Relaxed structures: BiSb3Se4Te2

Sheets with different numbers of (001) layers were taken from layered BiSb3Se4Te2, stacked as in the bulk. Indices refer to the conventional cell of the ordered crystal (P1). On the hexagonal axes of the simpler crystal in which Sb and Bi aren't told apart, (001) is of the type {0001}. Each sheet stands free in vacuum, and its atoms and in-plane lattice relaxed.

BiSb3Se4Te2 (Cm), relaxed in HSE06+D3 (VASP):
{"group": "Cm", "cell": {"a": 20.236, "b": 4.109, "c": 7.172, "beta": 96.91}, "sites": [["Bi", "2a", 0.0971, 0.5, 0.2044], ["Sb", "2a", 0.1099, 0, 0.6981], ["Sb", "2a", 0.3887, 0, 0.7983], ["Sb", "2a", 0.4042, 0.5, 0.2935], ["Se", "2a", 0.1786, 0, 0.4064], ["Se", "2a", 0.1789, 0.5, 0.8841], ["Se", "2a", 0.3218, 0.5, 0.6093], ["Se", "2a", 0.3249, 0, 0.1056], ["Te", "2a", 0.4969, 0.5, 0.9955], ["Te", "2a", 0.4992, 0, 0.5049]]}

BiSb3Se4Te2 (Cm), relaxed in rVV10 (our DFT code):
{"group": "Cm", "cell": {"a": 19.741, "b": 4.244, "c": 7.362, "beta": 97.2}, "sites": [["Bi", "2a", 0.3956, 0, 0.7966], ["Sb", "2a", 0.1039, 0, 0.7042], ["Sb", "2a", 0.1127, 0.5, 0.2023], ["Sb", "2a", 0.3881, 0.5, 0.2995], ["Se", "2a", 0.1849, 0.5, 0.8952], ["Se", "2a", 0.1854, 0, 0.3954], ["Se", "2a", 0.313, 0.5, 0.5949], ["Se", "2a", 0.3131, 0, 0.1118], ["Te", "2a", 0.0011, 0.5, 0.4967], ["Te", "2a", 0.0024, 0, 0.0034]]}

BiSb3Se4Te2 (Cm), relaxed in r2SCAN+D3(BJ) (our DFT code):
{"group": "Cm", "cell": {"a": 19.992, "b": 4.134, "c": 7.193, "beta": 96.94}, "sites": [["Bi", "2a", 0.0998, 0.5, 0.2032], ["Sb", "2a", 0.1102, 0, 0.6986], ["Sb", "2a", 0.3886, 0, 0.7989], ["Sb", "2a", 0.4012, 0.5, 0.2957], ["Se", "2a", 0.1814, 0, 0.4055], ["Se", "2a", 0.1817, 0.5, 0.8849], ["Se", "2a", 0.3195, 0.5, 0.6073], ["Se", "2a", 0.3213, 0, 0.1059], ["Te", "2a", 0.4972, 0.5, 0.9957], ["Te", "2a", 0.4992, 0, 0.5044]]}

BiSb3Se4Te2 (Cm), relaxed in r2SCAN+D3(BJ)-ATM (our DFT code):
{"group": "Cm", "cell": {"a": 20.117, "b": 4.138, "c": 7.203, "beta": 96.95}, "sites": [["Bi", "2a", 0.401, 0, 0.7967], ["Sb", "2a", 0.0979, 0, 0.7048], ["Sb", "2a", 0.1113, 0.5, 0.2012], ["Sb", "2a", 0.3899, 0.5, 0.3017], ["Se", "2a", 0.1776, 0.5, 0.8943], ["Se", "2a", 0.1797, 0, 0.392], ["Se", "2a", 0.3192, 0, 0.1153], ["Se", "2a", 0.3196, 0.5, 0.5944], ["Te", "2a", 0.0008, 0.5, 0.4957], ["Te", "2a", 0.0028, 0, 0.0041]]}

A sheet of BiSb3Se4Te2 (Cm), 1 layer, relaxed in HSE06+D3 (VASP):
10
Lattice="4.0929 0.0015 0 -0.0026 7.1762 0 0 0 20.2989" pbc="T T F"
Se -0.001 2.347 6.493
Se 2.044 6.004 6.619
Sb 2.046 1.188 7.837
Sb -0.002 4.867 8.236
Te 0 0.026 10.07
Te 2.045 3.548 10.13
Bi 2.044 5.928 12.073
Sb -0.001 2.434 12.39
Se -0.002 4.685 13.743
Se 2.046 1.27 13.763

A sheet of BiSb3Se4Te2 (Cm), 1 layer, relaxed in rVV10 (our DFT code):
10
Lattice="4.201 0.0016 0 -0.0025 7.3019 0 0 0 20.2989" pbc="T T F"
Se -0.001 2.416 6.441
Se 2.099 6.08 6.512
Sb 2.1 1.192 7.842
Sb -0.002 4.9 8.137
Te 0 0.026 10.08
Te 2.099 3.61 10.127
Bi 2.098 6.069 12.159
Sb -0.001 2.483 12.396
Se 2.1 1.286 13.835
Se -0.002 4.8 13.826

A sheet of BiSb3Se4Te2 (Cm), 1 layer, relaxed in r2SCAN+D3(BJ)-ATM (our DFT code):
10
Lattice="4.1172 0.0015 0 -0.0026 7.1897 0 0 0 20.2989" pbc="T T F"
Se -0.001 2.359 6.498
Se 2.056 6.005 6.592
Sb 2.058 1.181 7.863
Sb -0.002 4.848 8.203
Te 0 0.023 10.074
Te 2.057 3.558 10.13
Bi 2.056 5.961 12.102
Sb -0.001 2.444 12.369
Se 2.058 1.275 13.769
Se -0.002 4.704 13.755

A sheet of BiSb3Se4Te2 (Cm), 2 layers, relaxed in HSE06+D3 (VASP):
20
Lattice="4.0997 0.0014 0 -0.0027 7.1756 0 0 0 30.1346" pbc="T T F"
Se -0.001 2.355 6.373
Se 2.048 6.008 6.495
Sb 2.049 1.199 7.721
Sb -0.002 4.87 8.099
Te 0 0.033 9.94
Te 2.049 3.555 9.998
Bi 2.048 5.947 11.947
Sb -0.001 2.445 12.235
Se 2.049 1.269 13.611
Se -0.002 4.698 13.604
Se 2.047 3.574 16.509
Se 4.098 0.027 16.577
Sb 4.097 2.381 17.848
Sb 2.046 6.047 18.184
Te 2.048 1.228 20.04
Te 4.097 4.755 20.087
Bi 4.096 7.134 22.044
Sb 2.047 3.632 22.338
Se 4.098 2.479 23.718
Se 2.046 5.888 23.698

A sheet of BiSb3Se4Te2 (Cm), 2 layers, relaxed in rVV10 (our DFT code):
20
Lattice="4.2188 0.0016 0 -0.0025 7.3295 0 0 0 30.1346" pbc="T T F"
Se 4.216 2.436 6.442
Se 2.106 6.113 6.511
Sb 2.107 1.218 7.845
Sb 4.216 4.932 8.107
Te 4.217 0.032 10.064
Te 2.107 3.632 10.109
Bi 2.106 6.11 12.141
Sb 4.216 2.5 12.344
Se 2.107 1.283 13.804
Se 4.216 4.836 13.802
Se 4.218 0.006 16.349
Se 2.108 3.67 16.336
Sb 4.217 2.422 17.761
Sb 2.108 6.13 17.966
Te 2.109 1.251 19.943
Te -0.002 4.866 19.969
Bi -0.002 7.317 22.035
Sb 2.109 3.705 22.212
Se -0.001 2.525 23.663
Se 2.108 6.038 23.662

A sheet of BiSb3Se4Te2 (Cm), 2 layers, relaxed in r2SCAN+D3(BJ)-ATM (our DFT code):
20
Lattice="4.1263 0.0015 0 -0.0026 7.194 0 0 0 30.1346" pbc="T T F"
Se 4.125 2.367 6.406
Se 2.06 6.012 6.499
Sb 2.062 1.192 7.773
Sb 4.124 4.857 8.098
Te 4.126 0.03 9.974
Te 2.061 3.565 10.028
Bi 2.06 5.982 12.002
Sb 4.125 2.457 12.251
Se 2.062 1.271 13.655
Se 4.124 4.723 13.65
Se 4.126 0.017 16.517
Se 2.061 3.59 16.473
Sb 4.125 2.378 17.834
Sb 2.06 6.04 18.126
Te 2.062 1.231 20.015
Te 4.124 4.772 20.058
Bi 4.123 7.174 22.044
Sb 2.061 3.648 22.288
Se 4.125 2.49 23.693
Se 2.06 5.915 23.681

A sheet of BiSb3Se4Te2 (Cm), 3 layers, relaxed in rVV10 (our DFT code):
30
Lattice="4.2254 0.0015 0 -0.0026 7.3409 0 0 0 39.9702" pbc="T T F"
Se 4.223 2.446 6.457
Se 2.109 6.132 6.527
Sb 2.111 1.231 7.858
Sb 4.222 4.952 8.119
Te 4.224 0.04 10.075
Te 2.11 3.647 10.12
Bi 2.109 6.13 12.149
Sb 4.223 2.514 12.349
Se 2.111 1.294 13.809
Se 4.222 4.85 13.806
Se 4.224 0.013 16.339
Se 2.11 3.687 16.328
Sb 4.224 2.448 17.761
Sb 2.11 6.15 17.931
Te 2.111 1.259 19.926
Te 4.223 4.879 19.952
Bi 4.224 0.006 22.02
Sb 2.111 3.714 22.165
Se 4.223 2.517 23.641
Se 2.109 6.066 23.647
Se 2.111 1.237 26.179
Se 4.222 4.905 26.165
Sb 2.11 3.651 27.584
Sb 4.223 0.03 27.799
Te 4.223 2.484 29.768
Te 2.109 6.106 29.795
Bi 2.111 1.216 31.855
Sb 4.221 4.943 32.042
Se 2.11 3.762 33.485
Se 4.221 7.28 33.482

A sheet of BiSb3Se4Te2 (Cm), 3 layers, relaxed in r2SCAN+D3(BJ) (our DFT code):
30
Lattice="4.1278 0.0014 0 -0.0027 7.1882 0 0 0 39.9702" pbc="T T F"
Se 4.125 2.378 6.424
Se 2.06 6.017 6.511
Sb 2.062 1.203 7.793
Sb 4.124 4.863 8.104
Te 4.126 0.042 9.985
Te 2.061 3.573 10.037
Bi 2.06 5.992 12.012
Sb 4.125 2.468 12.247
Se 2.062 1.283 13.656
Se 4.125 4.732 13.653
Se 4.127 0.018 16.424
Se 2.062 3.598 16.393
Sb 4.127 2.389 17.767
Sb 2.061 6.034 18.008
Te 2.063 1.235 19.917
Te 4.125 4.771 19.954
Bi 4.125 7.183 21.953
Sb 2.062 3.645 22.149
Se 4.126 2.479 23.572
Se 2.061 5.922 23.572
Se 2.062 1.217 26.345
Se 4.125 4.793 26.311
Sb 2.062 3.575 27.673
Sb 4.126 0.045 27.949
Te 4.125 2.434 29.842
Te 2.06 5.972 29.882
Bi 2.061 1.184 31.873
Sb 4.123 4.848 32.108
Se 2.06 3.694 33.515
Se 4.123 7.116 33.505

A sheet of BiSb3Se4Te2 (Cm), 3 layers, relaxed in r2SCAN+D3(BJ)-ATM (our DFT code):
30
Lattice="4.129 0.0015 0 -0.0025 7.1988 0 0 0 39.9702" pbc="T T F"
Se 4.127 2.374 6.327
Se 2.061 6.024 6.424
Sb 2.063 1.203 7.694
Sb 4.126 4.872 8.022
Te 4.128 0.039 9.896
Te 2.062 3.577 9.951
Bi 2.061 5.995 11.922
Sb 4.127 2.469 12.172
Se 2.063 1.281 13.574
Se 4.126 4.735 13.569
Se 4.128 0.021 16.422
Se 2.062 3.599 16.38
Sb 4.127 2.393 17.746
Sb 2.061 6.049 18.017
Te 2.063 1.236 19.916
Te 4.126 4.779 19.956
Bi 4.125 7.191 21.946
Sb 2.062 3.654 22.169
Se 4.127 2.482 23.581
Se 2.061 5.93 23.578
Se 2.063 1.225 26.433
Se 4.126 4.8 26.39
Sb 2.061 3.586 27.749
Sb 4.127 0.054 28.042
Te 4.127 2.439 29.93
Te 2.061 5.983 29.972
Bi 2.063 1.185 31.957
Sb 4.126 4.858 32.202
Se 2.062 3.7 33.606
Se 4.125 7.128 33.594
